Relaxed structures: In4P3As

In In4P3As, every P atom was replaced by N or Sb. Each began in the structure of In4P3As, and the atoms and the lattice relaxed within its symmetry.

In4N3As (P3m1), relaxed in PBEsol (VASP):
{"group": "P3m1", "cell": {"a": 3.673, "c": 12.393}, "sites": [["As", "1b", "1/3", "2/3", 0.678], ["In", "1b", "1/3", "2/3", 0.0143], ["In", "1b", "1/3", "2/3", 0.4621], ["In", "1c", "2/3", "1/3", 0.238], ["In", "1c", "2/3", "1/3", 0.7902], ["N", "1b", "1/3", "2/3", 0.1896], ["N", "1c", "2/3", "1/3", 0.4144], ["N", "1c", "2/3", "1/3", 0.9633]]}

In4Sb3As (P3m1), relaxed in PBEsol (VASP):
{"group": "P3m1", "cell": {"a": 4.525, "c": 14.888}, "sites": [["As", "1b", "1/3", "2/3", 0.6885], ["In", "1b", "1/3", "2/3", 0.5104], ["In", "1b", "1/3", "2/3", 0.9972], ["In", "1c", "2/3", "1/3", 0.2538], ["In", "1c", "2/3", "1/3", 0.7397], ["Sb", "1b", "1/3", "2/3", 0.1868], ["Sb", "1c", "2/3", "1/3", 0.4432], ["Sb", "1c", "2/3", "1/3", 0.9304]]}
